Crystal record: Hf3Ge3N8 (R-3m)

The starting structure is that of Ge3N4 (Fd-3m), with half of the Ge replaced by Hf in one ordered arrangement.

Method
PBEsol: plane-wave DFT (VASP), gave the structure
MACE-MPA-0: machine-learned potential, relaxed for itself

Computing times, on virtual CPUs of a shared server
Method | k-points | One run
PBEsol (VASP) | 7×7×7 | 2.1 min on 6 CPUs
MACE-MPA-0 | n/a | under 1 s on 1 CPU
One run is the wall time to compute the 14-atom cell from scratch, at fixed geometry with those k-points, plus any analysis of its bands, orbitals and charges, which differs between methods.

A machine-learned potential finds that this structure, once disturbed, distorts and gains at least 33 meV per atom.

Properties
Method | Formation energy (eV/atom) | Volume per atom (Å³) | Bulk modulus (GPa)
PBEsol | −0.840 | 11.60 | n/a
MACE-MPA-0 | −0.761 | 11.87 | 211

It has no band gap in PBEsol. In GPAW, PBEsol gives a formation energy of −0.765 eV/atom.

Stability
At 0 K, MACE-MPA-0 finds it unstable, with imaginary vibration at the zone centre (down to 26i cm⁻¹).

Structure
The crystal is trigonal (R-3m). Its primitive cell in fractional coordinates:
a, b, c = 6.103, 6.103, 6.103 Å; α, β, γ = 60.48°, 60.48°, 60.48°
N 0.2432 0.758 0.2432
N 0.7568 0.7568 0.242
N 0.242 0.7568 0.7568
N 0.7534 0.7534 0.7534
N 0.758 0.2432 0.2432
N 0.2466 0.2466 0.2466
N 0.7568 0.242 0.7568
N 0.2432 0.2432 0.758
Ge 0 0 0
Ge 0.628 0.628 0.628
Ge 0.372 0.372 0.372
Hf 0.5 0 0
Hf 0 0 0.5
Hf 0 0.5 0

Hf has 6 N at 2.14 to 2.16 Å.